Relaxed structures: Ga2PSb

Films of Ga2PSb with (11-20) faces were cut to different thicknesses. Each has the bulk's composition, and bare surfaces. The in-plane lattice was held at the bulk's, and all atoms relaxed.

Ga2PSb (P3m1), relaxed in LDA (CP2K):
{"group": "P3m1", "cell": {"a": 4.038, "c": 6.688}, "sites": [["Ga", "1a", 0, 0, 0.4769], ["Ga", "1c", "2/3", "1/3", 0.0209], ["P", "1a", 0, 0, 0.1258], ["Sb", "1c", "2/3", "1/3", 0.6284]]}

The (11-20) surface of Ga2PSb (P3m1), 4.1 Å film, relaxed in r2SCAN (VASP):
8
Lattice="6.7644 0 0 0 7.0676 0 0 0 15.0337" pbc="T T F"
Sb 2.416 5.784 6.043
P 5.77 3.639 6.573
Ga 0.054 5.618 7.151
Ga 3.585 3.805 7.276
Ga 3.585 0.272 7.757
Ga 0.054 2.084 7.883
P 5.77 0.106 8.461
Sb 2.416 2.25 8.991

The (11-20) surface of Ga2PSb (P3m1), 4.1 Å film, relaxed in LDA (CP2K):
8
Lattice="6.6883 0 0 0 6.9941 0 0 0 15.0337" pbc="T T F"
Sb 2.386 5.704 6.061
P 5.703 3.617 6.553
Ga 0.059 5.573 7.17
Ga 3.543 3.757 7.296
Ga 3.543 0.26 7.738
Ga 0.059 2.076 7.864
P 5.703 0.12 8.48
Sb 2.386 2.207 8.973

The (11-20) surface of Ga2PSb (P3m1), 6.1 Å film, relaxed in r2SCAN (VASP):
12
Lattice="6.7644 0 0 0 7.0676 0 0 0 17.0675" pbc="T T F"
Sb 2.498 6.099 6.107
P 5.862 3.473 6.481
Ga 3.619 3.872 6.825
Ga 0.074 5.531 6.963
Sb 2.416 2.273 8.534
Ga 6.476 2.401 8.534
Ga 3.417 6.861 8.534
P 5.821 7.055 8.534
Ga 0.074 5.531 10.105
Ga 3.619 3.872 10.243
P 5.862 3.473 10.586
Sb 2.498 6.099 10.961

The (11-20) surface of Ga2PSb (P3m1), 6.1 Å film, relaxed in LDA (CP2K):
12
Lattice="6.6883 0 0 0 6.9941 0 0 0 17.0675" pbc="T T F"
Sb 2.47 6.04 6.138
P 5.804 3.433 6.488
Ga 3.573 3.833 6.855
Ga 0.079 5.478 6.991
P 5.749 0 8.534
Sb 2.384 2.237 8.534
Ga 6.402 2.383 8.534
Ga 3.374 6.771 8.534
Ga 0.079 5.478 10.077
Ga 3.573 3.833 10.212
P 5.804 3.433 10.58
Sb 2.47 6.04 10.93

The (11-20) surface of Ga2PSb (P3m1), 8.1 Å film, relaxed in r2SCAN (VASP):
16
Lattice="6.7644 0 0 0 7.0676 0 0 0 19.1012" pbc="T T F"
Sb 2.498 6.042 5.974
P 5.873 3.526 6.623
Ga 3.629 3.929 6.944
Ga 0.15 5.561 7.059
Ga 3.451 6.931 8.305
P 5.833 0 8.522
Sb 2.452 2.288 8.59
Ga 6.526 2.35 8.565
Sb 2.452 5.821 10.511
Ga 6.526 5.884 10.536
P 5.833 3.534 10.579
Ga 3.451 3.397 10.796
Ga 0.15 2.027 12.042
Ga 3.629 0.395 12.157
P 5.873 7.06 12.478
Sb 2.498 2.509 13.128

The (11-20) surface of Ga2PSb (P3m1), 8.1 Å film, relaxed in LDA (CP2K):
16
Lattice="6.6883 0 0 0 6.9941 0 0 0 19.1012" pbc="T T F"
Sb 2.469 5.98 6.013
P 5.81 3.487 6.645
Ga 3.582 3.892 6.988
Ga 0.155 5.506 7.095
Ga 3.41 6.848 8.315
P 5.765 0.009 8.534
Sb 2.424 2.256 8.606
Ga 6.456 2.329 8.581
Sb 2.424 5.753 10.495
Ga 6.456 5.826 10.52
P 5.765 3.506 10.567
Ga 3.41 3.351 10.786
Ga 0.155 2.009 12.006
Ga 3.582 0.395 12.114
P 5.81 6.984 12.456
Sb 2.469 2.483 13.089
